Tetragonal V5Ru4Ir from first principles

V5Ru4Ir was built from V5Ru4Co (P4/mmm) by replacing Co by Ir.

Structure relaxed by r2SCAN in the program VASP. Relaxed separately: PBEsol (VASP) and the machine-learned potential PET-OMat-S.

Computing times, on virtual CPUs of a shared Intel Xeon server
Method | k-points | One run
r2SCAN (VASP) | 11×11×2 | not given
PBEsol (VASP) | 11×11×2 | not given
LAK (VASP) | 11×11×2 | not given
PET-OMat-S | n/a | under 1 s on 1 CPU
PBEsol+DMFT (w2dynamics) | 12×12×2 | 18 min on 16 CPUs
One run is the wall time to compute the 10-atom cell from scratch, at fixed geometry with those k-points, plus any analysis of its bands, orbitals and charges, which differs between methods. DMFT's k-points and times are for primitive cells, which can have fewer atoms, and one run covers its bands and all the iterations of its loop.

A machine-learned potential finds that this structure, once disturbed, distorts and gains at least 37 meV per atom. Optical values are for the mean permittivity over polarisations, from direct transitions, broadened by 0.1 eV or more, and lack excitons, local fields and phonons. They have a k-mesh of their own (16×16×4), which can leave them a few per cent off. Free electrons have Gaussian fillings of 0.2 eV here, and an assumed damping of 0.1 eV. In tests on known metals, the reflectance of orange or red light was typically 5 points off, but up to 30 in coloured ones such as copper and gold. In tests on known crystals, the index and extinction at 193 nm were typically 0.1 off, and at times 0.6.

The crystal is tetragonal (P4/mmm). Its primitive cell in fractional coordinates:
a, b, c = 2.897, 2.897, 16.135 Å; α, β, γ = 90°, 90°, 90°
V 0 0 0
V 0 0 0.1955
V 0 0 0.8045
V 0 0 0.3933
V 0 0 0.6067
Ir 0.5 0.5 0.5
Ru 0.5 0.5 0.0968
Ru 0.5 0.5 0.9032
Ru 0.5 0.5 0.2849
Ru 0.5 0.5 0.7151

Property | r2SCAN | PBEsol | PET-OMat-S
Formation energy (eV/atom) | −0.302 | −0.234 | −0.241
Volume per atom (Å³) | 13.54 | 13.28 | 13.74
Reflectance at 589 nm (%) | 62.3 | 62.9 | n/a
Refractive index at 589 nm | 4.86 | 4.57 | n/a
Extinction coefficient at 193 nm | 2.83 | 2.75 | n/a
Bulk modulus (GPa) | n/a | n/a | 234

It has no band gap in r2SCAN, and the states at the Fermi level are mainly V d and Ru d. Dynamical mean-field theory (PBEsol+DMFT in w2dynamics; U = 4.7 eV and J = 0.62 eV on Ru d; U = 4.9 eV and J = 0.64 eV on V d) describes the paramagnet at 600 K. Such results depend on U and J. The paramagnet is a Fermi liquid. It has a mass enhancement of 1.3 and no large unscreened d moment.

At 0 K, PET-OMat-S finds it unstable, with imaginary vibration in a supercell of 40 atoms (down to 95i cm⁻¹).